Relaxed structures: Ag5Al7

In Ag5Al7, one Ag atom in 10 (site 4 of 5) was replaced by Pt or Au. All runs used one cell of 24 atoms, in which the atoms and the lattice relaxed.

Ag5Al7 (Pm), relaxed in r2SCAN:
{"group": "Pm", "cell": {"a": 5.677, "b": 3.951, "c": 9.222, "beta": 107.74}, "sites": [["Ag", "1a", 0.5082, 0, 0.0025], ["Ag", "1a", 0.8115, 0, 0.6548], ["Ag", "1a", 0.9994, 0, 0.9982], ["Ag", "1b", 0.0005, 0.5, 0.4797], ["Ag", "1b", 0.1711, 0.5, 0.8194], ["Al", "1a", 0.1717, 0, 0.3247], ["Al", "1a", 0.3262, 0, 0.6626], ["Al", "1a", 0.6595, 0, 0.3256], ["Al", "1b", 0.3294, 0.5, 0.1518], ["Al", "1b", 0.4957, 0.5, 0.4904], ["Al", "1b", 0.6718, 0.5, 0.8294], ["Al", "1b", 0.8344, 0.5, 0.1581]]}

Ag5Al7 (Pm), relaxed in PBEsol:
{"group": "Pm", "cell": {"a": 5.643, "b": 3.939, "c": 9.208, "beta": 107.7}, "sites": [["Ag", "1a", 0.5089, 0, 0.0029], ["Ag", "1a", 0.8092, 0, 0.6555], ["Ag", "1a", 0.9992, 0, 0.9968], ["Ag", "1b", 0.0017, 0.5, 0.4806], ["Ag", "1b", 0.1713, 0.5, 0.8189], ["Al", "1a", 0.1721, 0, 0.3239], ["Al", "1a", 0.3216, 0, 0.6638], ["Al", "1a", 0.6614, 0, 0.3272], ["Al", "1b", 0.3273, 0.5, 0.147], ["Al", "1b", 0.4973, 0.5, 0.491], ["Al", "1b", 0.6745, 0.5, 0.8312], ["Al", "1b", 0.8349, 0.5, 0.1584]]}

Ag5Al7 (Pm), relaxed in r2SCAN+SOC:
{"group": "Pm", "cell": {"a": 5.674, "b": 3.951, "c": 9.22, "beta": 107.74}, "sites": [["Ag", "1a", 0.5083, 0, 0.0025], ["Ag", "1a", 0.8114, 0, 0.6549], ["Ag", "1a", 0.9994, 0, 0.9982], ["Ag", "1b", 0.0004, 0.5, 0.4796], ["Ag", "1b", 0.1712, 0.5, 0.8194], ["Al", "1a", 0.1716, 0, 0.3246], ["Al", "1a", 0.3261, 0, 0.6626], ["Al", "1a", 0.6594, 0, 0.3256], ["Al", "1b", 0.3295, 0.5, 0.1518], ["Al", "1b", 0.4956, 0.5, 0.4904], ["Al", "1b", 0.6719, 0.5, 0.8295], ["Al", "1b", 0.8344, 0.5, 0.1581]]}

Pt substituting for Ag (site 4 of 5) in Ag5Al7 (Pm), 1 in 10, relaxed in r2SCAN:
24
Lattice="-5.7036 3.9178 0.0622 -5.7036 -3.9178 0.0622 2.8964 0 8.6497" pbc="T T T"
Ag -8.511 -0.001 0.118
Ag -5.705 0.012 0.084
Ag -2.808 0.001 0.056
Ag -5.705 3.906 0.084
Al -4.247 -1.959 1.372
Al -4.208 1.959 1.386
Al -7.092 -1.959 1.49
Al -7.095 1.959 1.455
Al 0.088 -0.015 2.824
Al -2.823 -0.058 2.913
Al -5.616 0.015 2.886
Al -8.527 0.058 2.975
Pt -6.916 1.959 4.071
Ag -7.04 -1.959 4.25
Al -4.258 -1.959 4.318
Al -4.234 1.959 4.268
Al -0.074 -0.079 5.696
Ag -2.954 -0.013 5.728
Ag -8.658 0.013 5.791
Al -5.777 0.079 5.758
Ag -1.367 -1.959 7.141
Ag -1.317 1.959 7.111
Al -4.244 -1.959 7.239
Al -4.199 1.959 7.25

Pt substituting for Ag (site 4 of 5) in Ag5Al7 (Pm), 1 in 10, relaxed in PBEsol:
24
Lattice="-5.669 3.917 0.0615 -5.669 -3.917 0.0615 2.8796 0 8.6198" pbc="T T T"
Ag -8.457 0.002 0.113
Ag -5.668 0.011 0.079
Ag -2.788 -0.002 0.051
Ag -5.668 3.906 0.079
Al -4.213 -1.958 1.328
Al -4.183 1.958 1.338
Al -7.047 -1.958 1.483
Al -7.049 1.958 1.451
Al 0.096 -0.013 2.808
Al -2.797 -0.051 2.916
Al -5.573 0.013 2.87
Al -8.466 0.051 2.977
Pt -6.881 1.958 4.074
Ag -6.987 -1.958 4.239
Al -4.21 -1.958 4.308
Al -4.204 1.958 4.258
Al -0.103 -0.072 5.684
Ag -2.953 -0.007 5.72
Al -5.772 0.072 5.746
Ag -8.622 0.007 5.781
Ag -1.361 -1.958 7.104
Ag -1.307 1.958 7.083
Al -4.208 -1.958 7.229
Al -4.168 1.958 7.234

Pt substituting for Ag (site 4 of 5) in Ag5Al7 (Pm), 1 in 10, relaxed in r2SCAN+SOC:
24
Lattice="-5.7 3.9166 0.0635 -5.7 -3.9166 0.0635 2.8926 0 8.6494" pbc="T T T"
Ag -8.506 0 0.12
Ag -5.701 0.011 0.086
Ag -2.806 0 0.057
Ag -5.701 3.905 0.086
Al -4.244 -1.958 1.372
Al -4.205 1.958 1.386
Al -7.088 -1.958 1.492
Al -7.09 1.958 1.458
Al 0.088 -0.014 2.824
Al -2.82 -0.058 2.914
Al -5.612 0.014 2.888
Al -8.52 0.058 2.978
Pt -6.913 1.958 4.073
Ag -7.036 -1.958 4.251
Al -4.254 -1.958 4.319
Al -4.233 1.958 4.268
Al -0.077 -0.079 5.695
Ag -2.956 -0.012 5.73
Ag -8.656 0.012 5.793
Al -5.777 0.079 5.759
Ag -1.369 -1.958 7.14
Ag -1.318 1.958 7.111
Al -4.245 -1.958 7.241
Al -4.198 1.958 7.252

Au substituting for Ag (site 4 of 5) in Ag5Al7 (Pm), 1 in 10, relaxed in r2SCAN:
24
Lattice="-5.675 3.9507 0.0527 -5.675 -3.9507 0.0527 2.8973 0 8.7335" pbc="T T T"
Ag -8.477 0.001 0.106
Ag -2.802 -0.001 0.054
Al -4.223 -1.975 1.371
Al -7.054 1.975 1.429
Al -4.222 1.975 1.368
Al -7.06 -1.975 1.47
Al 0.09 0.013 2.841
Al -5.585 -0.013 2.894
Al -2.829 -0.011 2.898
Al -8.504 0.011 2.951
Au -6.949 1.975 4.176
Ag -6.995 -1.975 4.274
Al -4.205 1.975 4.32
Al -4.214 -1.975 4.356
Ag -8.58 -0.001 5.826
Al -5.689 0.015 5.85
Ag -2.905 0.001 5.774
Al -0.014 -0.015 5.797
Ag -1.323 -1.975 7.197
Ag -1.309 1.975 7.189
Al -4.187 -1.975 7.317
Al -4.175 1.975 7.293
Ag -2.781 0.002 8.782
Ag -2.781 3.948 8.782

Au substituting for Ag (site 4 of 5) in Ag5Al7 (Pm), 1 in 10, relaxed in PBEsol:
24
Lattice="-5.6426 3.9391 0.0533 -5.6426 -3.9391 0.0533 2.8799 0 8.7264" pbc="T T T"
Ag -8.425 0 0.111
Ag -2.783 0 0.057
Al -4.197 -1.97 1.329
Al -4.198 1.97 1.328
Al -7.012 1.97 1.431
Al -7.017 -1.97 1.47
Al 0.095 0.013 2.831
Al -5.548 -0.013 2.884
Al -2.807 -0.011 2.909
Al -8.45 0.011 2.962
Au -6.907 1.97 4.19
Ag -6.952 -1.97 4.278
Al -4.171 1.97 4.322
Al -4.186 -1.97 4.36
Ag -8.548 0 5.829
Ag -2.905 0 5.776
Al -0.042 -0.014 5.803
Al -5.685 0.014 5.856
Ag -1.314 -1.97 7.187
Ag -1.301 1.97 7.179
Al -4.153 -1.97 7.327
Al -4.143 1.97 7.302
Ag -2.763 0.003 8.763
Ag -2.763 3.936 8.763

Au substituting for Ag (site 4 of 5) in Ag5Al7 (Pm), 1 in 10, relaxed in r2SCAN+SOC:
24
Lattice="-5.6715 3.9482 0.0541 -5.6715 -3.9482 0.0541 2.8934 0 8.7314" pbc="T T T"
Ag -8.471 0.001 0.11
Ag -2.8 -0.001 0.055
Al -4.22 -1.974 1.371
Al -7.05 1.974 1.432
Al -4.217 1.974 1.369
Al -7.056 -1.974 1.475
Al 0.09 0.011 2.84
Al -5.581 -0.011 2.894
Al -2.826 -0.014 2.901
Al -8.498 0.014 2.955
Au -6.939 1.974 4.172
Ag -6.992 -1.974 4.275
Al -4.201 1.974 4.319
Al -4.215 -1.974 4.357
Ag -8.579 0.002 5.828
Al -5.69 0.018 5.847
Ag -2.908 -0.002 5.774
Al -0.019 -0.018 5.793
Ag -1.325 -1.974 7.196
Ag -1.31 1.974 7.186
Al -4.188 -1.974 7.318
Al -4.174 1.974 7.293
Ag -2.781 0.003 8.783
Ag -2.781 3.945 8.783
